Relaxed structures from a DFT study of Au on Zr's site in HfZrO4 (Cmmm)

They can include metastable forms and reference structures, such as a clean host or a free molecule. Learned potentials proposed many of the starting structures, and made any amorphous part.

A periodic cell (AuHf12O48Zr11, charge -1, net moment 2 μB), relaxed in HSE06:
72
Lattice="6.855 -6.8707 0 -6.855 -6.8707 0 0 0 -9.7154" pbc="T T T"
Hf -3.427 -10.29 -9.711
Hf -3.427 -3.454 -9.711
O -0.013 -12.411 -8.1
Zr 0.001 -10.307 -8.099
O -3.426 -9.014 -8.1
O 3.429 -8.975 -8.1
O 0.017 -8.203 -8.1
Au -3.426 -6.872 -8.099
Zr 3.429 -6.872 -8.1
O 0.016 -5.541 -8.1
O 3.429 -4.769 -8.1
O -3.426 -4.73 -8.1
Zr 0.002 -3.436 -8.1
O -0.014 -1.333 -8.099
Hf -3.425 -10.29 -6.489
O -1.328 -10.307 -6.478
O 1.332 -10.307 -6.479
Hf -6.85 -6.872 -6.48
Hf -0.003 -6.872 -6.482
O 2.102 -6.872 -6.48
O 4.755 -6.872 -6.479
Hf -3.425 -3.454 -6.489
O -1.328 -3.437 -6.478
O 1.332 -3.437 -6.479
O -4.814 -6.872 -6.395
O -2.038 -6.872 -6.391
O -0.022 -12.407 -4.855
Zr 0.003 -10.307 -4.86
O -3.429 -8.988 -4.857
O 3.429 -8.976 -4.861
O 0.029 -8.207 -4.855
Zr -3.427 -6.872 -4.882
Zr 3.429 -6.872 -4.859
O 0.029 -5.537 -4.855
O -3.429 -4.756 -4.857
O 3.429 -4.768 -4.861
Zr 0.003 -3.437 -4.86
O -0.022 -1.337 -4.855
O -1.333 -10.297 -3.243
O 1.336 -10.318 -3.241
Hf 3.429 -10.301 -3.242
Hf -6.844 -6.872 -3.243
O -4.768 -6.872 -3.241
O -2.084 -6.872 -3.243
Hf -0.008 -6.872 -3.242
O 2.096 -6.872 -3.241
O 4.762 -6.872 -3.242
O -1.333 -3.447 -3.243
O 1.336 -3.426 -3.241
Hf 3.429 -3.443 -3.242
O -0.026 -12.408 -1.629
Zr 0 -10.308 -1.625
O -3.423 -8.988 -1.627
O 3.429 -8.977 -1.623
O 0.025 -8.208 -1.629
Zr -3.425 -6.872 -1.602
Zr 3.429 -6.872 -1.625
O 0.025 -5.536 -1.629
O -3.423 -4.756 -1.627
O 3.429 -4.767 -1.623
Zr 0.001 -3.436 -1.624
O -0.026 -1.336 -1.629
O -4.813 -6.872 -0.093
O -2.038 -6.872 -0.089
O -1.329 -10.308 -0.005
O 1.331 -10.308 -0.006
Hf -6.848 -6.872 -0.002
Hf -0.002 -6.872 -0.004
O 2.103 -6.872 -0.004
O 4.756 -6.872 -0.004
O -1.329 -3.436 -0.005
O 1.331 -3.437 -0.006

A periodic cell (AuHf12O48Zr11, charge +1), relaxed in DD-RSH-CAM:
72
Lattice="6.855 -6.8707 0 -6.855 -6.8707 0 0 0 -9.7154" pbc="T T T"
Hf 0.021 -6.87 -9.701
O 2.103 -6.871 -9.712
O 4.757 -6.87 -9.713
Hf 6.837 -6.871 -9.7
O -4.709 -6.874 -9.627
O -2.143 -6.867 -9.628
O -0.009 -12.414 -8.099
Zr 0.001 -10.306 -8.097
O 3.431 -9.021 -8.099
O -3.422 -8.865 -8.098
O 0.013 -8.197 -8.099
Au -3.427 -6.87 -8.096
Zr 3.43 -6.87 -8.097
O 0.017 -5.543 -8.098
O -3.428 -4.875 -8.098
O 3.429 -4.72 -8.099
Zr 0.002 -3.435 -8.097
O -0.014 -1.327 -8.098
O -4.709 -6.874 -6.568
O -2.141 -6.867 -6.57
Hf -3.426 -10.292 -6.464
O -1.331 -10.301 -6.48
O 1.335 -10.31 -6.479
Hf 0.024 -6.87 -6.495
O 2.103 -6.872 -6.483
O 4.757 -6.869 -6.484
Hf 6.838 -6.871 -6.497
Hf -3.426 -3.448 -6.464
O -1.331 -3.443 -6.48
O 1.335 -3.428 -6.479
O 0.035 -12.423 -4.871
Zr 0 -10.307 -4.863
O -3.423 -8.964 -4.855
O 3.431 -8.988 -4.872
O -0.035 -8.188 -4.87
Zr -3.421 -6.871 -4.854
Zr 3.433 -6.87 -4.858
O -0.033 -5.552 -4.87
O -3.426 -4.777 -4.855
O 3.43 -4.753 -4.872
Zr 0 -3.434 -4.862
O 0.033 -1.318 -4.871
Hf -3.425 -10.306 -3.241
O -1.328 -10.324 -3.239
O 1.332 -10.288 -3.242
Hf -6.851 -6.87 -3.241
O -4.737 -6.871 -3.242
O -2.113 -6.87 -3.238
Hf 0 -6.871 -3.238
O 2.099 -6.871 -3.241
O 4.761 -6.869 -3.238
O 1.333 -3.451 -3.242
Hf -3.425 -3.435 -3.241
O -1.328 -3.419 -3.239
O 0.04 -12.423 -1.609
Zr 0.004 -10.305 -1.619
O -3.426 -8.964 -1.625
O 3.429 -8.987 -1.608
O -0.029 -8.189 -1.609
Zr -3.428 -6.871 -1.626
Zr 3.426 -6.87 -1.623
O -0.028 -5.551 -1.61
O -3.43 -4.777 -1.625
O 3.427 -4.753 -1.608
Zr 0.004 -3.435 -1.619
O 0.038 -1.317 -1.609
Hf -3.425 -10.292 -0.018
O -1.33 -10.302 -0.002
O 1.334 -10.31 0
Hf -3.425 -3.448 -0.018
O -1.33 -3.442 -0.002
O 1.335 -3.427 0

A periodic cell (AuHf12O48Zr11, net moment 1 μB), relaxed in DD-RSH-CAM:
72
Lattice="6.855 -6.8707 0 -6.855 -6.8707 0 0 0 -9.7154" pbc="T T T"
O 1.34 -10.31 -9.713
Hf -6.843 -6.866 -9.694
O 4.776 -6.865 -9.714
O 1.34 -3.421 -9.713
O -4.701 -6.866 -9.645
O -0.009 -12.409 -8.089
Zr 0.008 -10.301 -8.099
O 3.434 -9.009 -8.103
O -3.42 -8.894 -8.102
O 0.022 -8.194 -8.114
Au -3.424 -6.864 -8.1
Zr 3.434 -6.867 -8.103
O 0.022 -5.536 -8.114
O -3.419 -4.837 -8.103
O 3.435 -4.72 -8.101
Zr 0.006 -3.429 -8.099
O -0.008 -1.321 -8.089
O -2.139 -6.866 -6.559
Hf -3.426 -10.274 -6.474
O -1.328 -10.291 -6.49
O 1.334 -10.312 -6.475
Hf 0.004 -6.865 -6.509
O 2.095 -6.865 -6.489
O 4.738 -6.865 -6.486
Hf 6.84 -6.865 -6.467
Hf -3.426 -3.458 -6.478
O -1.328 -3.439 -6.489
O 1.334 -3.419 -6.477
O -4.831 -6.863 -6.348
Zr -0.009 -10.304 -4.864
O -3.398 -8.97 -4.854
O 3.433 -8.983 -4.876
O -0.025 -8.185 -4.883
Zr -3.439 -6.866 -4.867
Zr 3.434 -6.866 -4.861
O -0.025 -5.545 -4.883
O -3.397 -4.757 -4.853
O 3.434 -4.75 -4.876
Zr -0.007 -3.426 -4.864
O -0.037 -12.401 -4.846
O -0.036 -1.329 -4.846
O 1.338 -10.299 -3.259
O -4.751 -6.865 -3.251
O 2.11 -6.866 -3.251
O 1.337 -3.432 -3.258
Hf -3.421 -10.305 -3.244
O -1.323 -10.301 -3.23
Hf 3.435 -10.297 -3.241
Hf -6.842 -6.865 -3.239
O -2.089 -6.865 -3.236
Hf 0.002 -6.866 -3.249
O 4.76 -6.866 -3.236
O -1.323 -3.429 -3.231
O 0.04 -12.416 -1.606
Zr 0.023 -10.298 -1.626
O -3.443 -8.972 -1.634
O 3.435 -8.98 -1.61
O 0.049 -8.199 -1.641
Zr -3.402 -6.866 -1.621
Zr 3.437 -6.866 -1.625
O 0.049 -5.531 -1.641
O -3.443 -4.76 -1.633
O 3.435 -4.749 -1.612
Zr 0.022 -3.432 -1.625
O 0.04 -1.314 -1.606
O -2.011 -6.865 -0.137
Hf -3.415 -10.274 -0.013
O -1.318 -10.29 -0.011
Hf 0.029 -6.865 -0.015
O 2.129 -6.864 -0.003
Hf -3.415 -3.457 -0.013
O -1.318 -3.441 -0.011

A periodic cell (AuHf12O48Zr11, charge -1), relaxed in DD-RSH-CAM:
72
Lattice="6.855 -6.8707 0 -6.855 -6.8707 0 0 0 -9.7154" pbc="T T T"
O 1.346 -10.316 -9.701
Hf -6.811 -6.866 -9.686
O -4.69 -6.866 -9.652
O 4.792 -6.866 -9.702
O 1.347 -3.415 -9.7
O -0.005 -12.406 -8.077
Zr 0.009 -10.3 -8.096
O 3.436 -9.011 -8.096
O -3.418 -8.905 -8.096
O 0.022 -8.195 -8.116
Au -3.418 -6.867 -8.096
Zr 3.435 -6.867 -8.096
O 0.025 -5.535 -8.114
O -3.419 -4.826 -8.095
O 3.436 -4.721 -8.095
Zr 0.01 -3.43 -8.096
O -0.005 -1.324 -8.076
Hf -3.428 -10.263 -6.472
O -1.328 -10.285 -6.491
O 1.329 -10.324 -6.466
O -2.148 -6.867 -6.539
Hf -0.025 -6.865 -6.507
O 2.081 -6.866 -6.489
O 4.711 -6.865 -6.476
Hf -3.428 -3.467 -6.472
O -1.329 -3.444 -6.492
O 1.33 -3.406 -6.466
Hf 6.819 -6.865 -6.446
O -4.974 -6.863 -6.089
Zr -0.021 -10.31 -4.854
O 3.433 -8.982 -4.871
O -0.014 -8.191 -4.886
Zr -3.467 -6.865 -4.87
Zr 3.422 -6.865 -4.854
O -0.014 -5.54 -4.885
O 3.433 -4.748 -4.87
Zr -0.021 -3.421 -4.856
O -0.127 -12.384 -4.808
O -3.385 -8.984 -4.846
O -3.384 -4.746 -4.845
O -0.126 -1.345 -4.809
O 1.339 -10.321 -3.265
Hf -0.005 -6.866 -3.254
O 2.119 -6.867 -3.251
O 1.339 -3.406 -3.265
Hf -3.419 -10.306 -3.238
O -1.322 -10.278 -3.211
Hf 3.436 -10.294 -3.238
Hf -6.831 -6.865 -3.222
O -4.766 -6.865 -3.227
O -2.071 -6.866 -3.247
O 4.753 -6.866 -3.224
O -1.321 -3.451 -3.211
O 0.14 -8.216 -1.665
O 0.147 -5.514 -1.669
O 0.031 -12.41 -1.591
Zr 0.038 -10.292 -1.621
O -3.45 -8.983 -1.629
O 3.441 -8.982 -1.604
Zr -3.369 -6.866 -1.606
Zr 3.452 -6.866 -1.62
O -3.455 -4.746 -1.632
O 3.44 -4.748 -1.605
Zr 0.038 -3.439 -1.62
O 0.032 -1.32 -1.591
O -1.864 -6.851 -0.383
Hf -3.409 -10.265 -0.003
O -1.312 -10.279 -0.009
Hf 0.053 -6.864 -0.032
O 2.162 -6.863 0
Hf -3.409 -3.47 -0.004
O -1.312 -3.454 -0.009

A periodic cell (AuHf12O48Zr11, charge -2, net moment 1 μB), relaxed in DD-RSH-CAM:
72
Lattice="6.855 -6.8707 0 -6.855 -6.8707 0 0 0 -9.7154" pbc="T T T"
Hf -3.412 -10.282 -9.706
O 1.338 -10.306 -9.707
Hf -6.818 -6.865 -9.71
O 4.772 -6.865 -9.713
Hf -3.412 -3.45 -9.706
O 1.338 -3.424 -9.707
O -0.005 -12.404 -8.086
Zr 0.009 -10.301 -8.096
O -3.419 -9.041 -8.096
O 3.436 -8.965 -8.096
O 0.022 -8.197 -8.106
Au -3.419 -6.866 -8.096
Zr 3.436 -6.866 -8.096
O 0.024 -5.533 -8.105
O 3.436 -4.766 -8.095
O -3.419 -4.69 -8.095
Zr 0.009 -3.43 -8.096
O -0.005 -1.326 -8.086
Hf -3.425 -10.282 -6.485
O -1.32 -10.295 -6.484
O 1.328 -10.311 -6.468
Hf -0.019 -6.865 -6.482
O 2.101 -6.866 -6.478
O 4.726 -6.865 -6.472
Hf 6.833 -6.865 -6.46
Hf -3.425 -3.449 -6.485
O -1.32 -3.436 -6.484
O 1.328 -3.419 -6.468
O -2.04 -6.865 -6.38
O -4.96 -6.864 -6.108
Zr -0.011 -10.307 -4.854
O -3.397 -8.996 -4.853
O 3.436 -8.97 -4.852
O 0.034 -8.2 -4.859
Zr -3.432 -6.865 -4.885
Zr 3.424 -6.865 -4.851
O 0.034 -5.53 -4.859
O 3.435 -4.76 -4.851
O -3.397 -4.734 -4.852
Zr -0.011 -3.424 -4.855
O -0.116 -12.384 -4.82
O -0.116 -1.347 -4.821
O 1.338 -10.334 -3.255
O 1.338 -3.395 -3.255
Hf -3.419 -10.305 -3.238
O -1.32 -10.266 -3.22
Hf 3.436 -10.295 -3.238
Hf -6.828 -6.865 -3.236
O -4.771 -6.865 -3.228
O -2.066 -6.865 -3.248
Hf -0.009 -6.865 -3.24
O 2.116 -6.866 -3.246
O 4.756 -6.865 -3.229
O -1.32 -3.464 -3.22
O 0.132 -8.217 -1.654
O 0.135 -5.513 -1.656
O -0.016 -12.401 -1.617
Zr 0.028 -10.295 -1.621
O -3.439 -8.996 -1.622
O 3.438 -8.97 -1.623
Zr -3.404 -6.865 -1.591
Zr 3.449 -6.865 -1.624
O 3.437 -4.76 -1.624
O -3.441 -4.734 -1.624
Zr 0.028 -3.436 -1.621
O -0.016 -1.329 -1.617
O -1.877 -6.859 -0.367
O -4.797 -6.866 -0.095
O -1.31 -10.291 -0.008
Hf 0.04 -6.865 -0.016
O 2.147 -6.865 -0.004
O -1.31 -3.441 -0.008

A periodic cell (AuHf12O48Zr11, charge -3), relaxed in DD-RSH-CAM:
72
Lattice="6.855 -6.8707 0 -6.855 -6.8707 0 0 0 -9.7154" pbc="T T T"
O 1.332 -10.311 -9.706
Hf -3.416 -3.521 -9.672
O 1.345 -3.435 -9.704
O -3.205 -9.19 -8.226
O -0.054 -12.396 -8.109
Zr -0.01 -10.296 -8.106
O 3.444 -8.967 -8.084
O 0.009 -8.201 -8.097
Zr 3.409 -6.91 -8.102
O 0.024 -5.531 -8.094
O 3.424 -4.824 -8.086
O -3.4 -4.659 -8.087
Zr -0.025 -3.436 -8.099
O -0.086 -1.327 -8.088
Au -4.109 -7.527 -7.569
Hf -3.412 -10.285 -6.511
O -1.313 -10.297 -6.469
O 1.321 -10.309 -6.481
Hf -0.004 -6.863 -6.471
O 2.122 -6.884 -6.47
O 4.738 -6.851 -6.465
Hf 6.801 -6.825 -6.466
Hf -3.43 -3.52 -6.497
O -1.304 -3.445 -6.461
O 1.344 -3.419 -6.508
O -1.903 -6.806 -6.133
O -4.97 -6.394 -6.128
Zr 0.014 -10.3 -4.855
O -3.429 -8.993 -4.851
Zr -3.399 -6.846 -4.864
O 3.441 -4.759 -4.876
Zr 0.024 -3.438 -4.861
O 0 -1.328 -4.882
O -0.174 -12.382 -4.798
O 3.429 -8.968 -4.847
O 0.094 -8.216 -4.831
Zr 3.417 -6.885 -4.849
O 0.135 -5.509 -4.823
O -3.349 -4.719 -4.803
Hf -3.405 -10.296 -3.264
O 1.352 -10.349 -3.252
O -1.312 -10.246 -3.233
Hf -6.821 -6.873 -3.241
O -4.781 -6.879 -3.221
O -2.076 -6.87 -3.223
Hf -0.026 -6.869 -3.24
O 2.105 -6.884 -3.24
O 4.75 -6.922 -3.242
Hf -3.399 -3.421 -3.23
O -1.296 -3.435 -3.241
O 1.351 -3.39 -3.241
O -0.063 -12.4 -1.652
O 3.441 -4.812 -1.698
Zr 0.037 -10.303 -1.631
O -3.424 -9.041 -1.616
O 3.432 -8.984 -1.611
O 0.094 -8.215 -1.637
Zr 3.425 -6.924 -1.629
O 0.09 -5.518 -1.645
O -3.425 -4.749 -1.625
Zr 0.031 -3.429 -1.624
O -0.078 -1.345 -1.632
Zr -3.432 -6.893 -1.507
O -4.908 -6.885 -0.206
O -1.958 -6.864 -0.236
Hf -0.006 -13.73 -0.014
O -1.294 -10.371 -0.044
Hf -0.036 -6.86 -0.007
O 2.115 -6.868 -0.006
O 4.729 -6.859 -0.013
Hf 3.453 -3.551 -0.049
O -1.305 -3.448 -0.016

A periodic cell (AuHf12O48Zr11, charge -1, net moment 2 μB), relaxed in DD-RSH-CAM:
72
Lattice="6.855 -6.8707 0 -6.855 -6.8707 0 0 0 -9.7154" pbc="T T T"
Hf -3.427 -10.29 -9.71
Hf -3.427 -3.453 -9.71
O -0.014 -12.414 -8.1
Zr 0.001 -10.307 -8.099
O -3.426 -9.021 -8.1
O 3.429 -8.975 -8.1
O 0.017 -8.201 -8.1
Au -3.426 -6.872 -8.099
Zr 3.429 -6.872 -8.1
O 0.017 -5.543 -8.1
O 3.429 -4.769 -8.1
O -3.426 -4.723 -8.1
Zr 0.002 -3.436 -8.1
O -0.014 -1.33 -8.099
Hf -3.425 -10.29 -6.49
O -1.323 -10.307 -6.478
O 1.327 -10.307 -6.478
Hf -6.847 -6.872 -6.48
Hf -0.006 -6.872 -6.481
O 2.105 -6.872 -6.48
O 4.752 -6.872 -6.479
Hf -3.425 -3.454 -6.489
O -1.323 -3.437 -6.478
O 1.327 -3.438 -6.479
O -4.809 -6.872 -6.393
O -2.043 -6.872 -6.389
O -0.021 -12.409 -4.855
Zr 0.002 -10.307 -4.86
O -3.429 -8.992 -4.858
O 3.428 -8.979 -4.861
O 0.028 -8.205 -4.854
Zr -3.427 -6.872 -4.882
Zr 3.429 -6.872 -4.86
O 0.028 -5.539 -4.854
O -3.429 -4.753 -4.858
O 3.428 -4.765 -4.861
Zr 0.003 -3.437 -4.86
O -0.021 -1.335 -4.855
O -1.328 -10.298 -3.243
O 1.332 -10.317 -3.241
Hf 3.429 -10.302 -3.242
Hf -6.843 -6.872 -3.243
O -4.763 -6.872 -3.241
O -2.088 -6.872 -3.243
Hf -0.008 -6.872 -3.242
O 2.101 -6.872 -3.242
O 4.757 -6.872 -3.242
O -1.328 -3.447 -3.243
O 1.331 -3.427 -3.241
Hf 3.429 -3.442 -3.242
O -0.025 -12.41 -1.629
Zr 0.001 -10.308 -1.625
O -3.423 -8.992 -1.626
O 3.429 -8.979 -1.623
O 0.024 -8.206 -1.629
Zr -3.425 -6.872 -1.602
Zr 3.429 -6.872 -1.624
O 0.024 -5.538 -1.629
O -3.423 -4.753 -1.626
O 3.43 -4.765 -1.623
Zr 0.001 -3.436 -1.624
O -0.025 -1.334 -1.629
O -4.809 -6.872 -0.095
O -2.043 -6.872 -0.091
O -1.323 -10.308 -0.006
O 1.326 -10.308 -0.006
Hf -6.845 -6.872 -0.002
Hf -0.005 -6.872 -0.005
O 2.106 -6.872 -0.004
O 4.753 -6.872 -0.004
O -1.324 -3.436 -0.005
O 1.326 -3.437 -0.006
